Crystal record: Ba2CeSnO6 (P4/mmm)

This crystal was built from Ba2CeZrO6 (P4/mmm) by replacing Zr by Sn.

How was it computed?
VASP relaxed the cell in PBEsol, with PBE PAW potentials (O, Sn_d, Ba_sv, Ce), a 520 eV cutoff, Gaussian smearing of 0.02 eV. That geometry also served for the hybrid HSE06 (VASP). A copy was also relaxed with the machine-learned potential MACE-MPA-0.

Computing times, on virtual CPUs of a shared server
Method | k-points | One run
PBEsol (VASP) | 5×5×6 | 4.7 min on 4 CPUs
HSE06 (VASP) | 3×3×4 | 22 min on 6 CPUs
MACE-MPA-0 | n/a | under 1 s on 1 CPU
One run is the wall time to compute the 10-atom cell from scratch, at fixed geometry with those k-points, plus any analysis of its bands, orbitals and charges, which differs between methods.

A machine-learned potential finds that this structure, once disturbed, distorts and gains at least 6 meV per atom.

Where are the atoms?
data_Ba2CeSnO6
_symmetry_space_group_name_H-M 'P4/mmm'
_symmetry_Int_Tables_number 123
_cell_length_a 6.033
_cell_length_b 6.033
_cell_length_c 4.306
_cell_angle_alpha 90
_cell_angle_beta 90
_cell_angle_gamma 90
loop_
_atom_site_label
_atom_site_fract_x
_atom_site_fract_y
_atom_site_fract_z
O1 0.2589 0.2589 0
O2 0 0 0.5
O3 0.5 0.5 0.5
Sn1 0.5 0.5 0
Ba1 0 0.5 0.5
Ce1 0 0 0

Ce has 6 O at 2.15 to 2.21 Å; Sn has 6 O at 2.06 to 2.15 Å.

What does the calculation predict?
Method | Band gap (eV) | Formation energy (eV/atom) | Volume per atom (Å³) | Bulk modulus (GPa)
PBEsol | 2.26 | −2.775 | 15.67 | n/a
HSE06 | 4.31 | n/a | n/a | n/a
MACE-MPA-0 | n/a | −2.819 | 16.24 | 114

In PBEsol the valence edge is mainly O p and Ce f; the conduction edge is mainly Ce f.

What is known of its stability?
At 0 K, MACE-MPA-0 finds it unstable, with imaginary vibration at the zone centre (down to 58i cm⁻¹).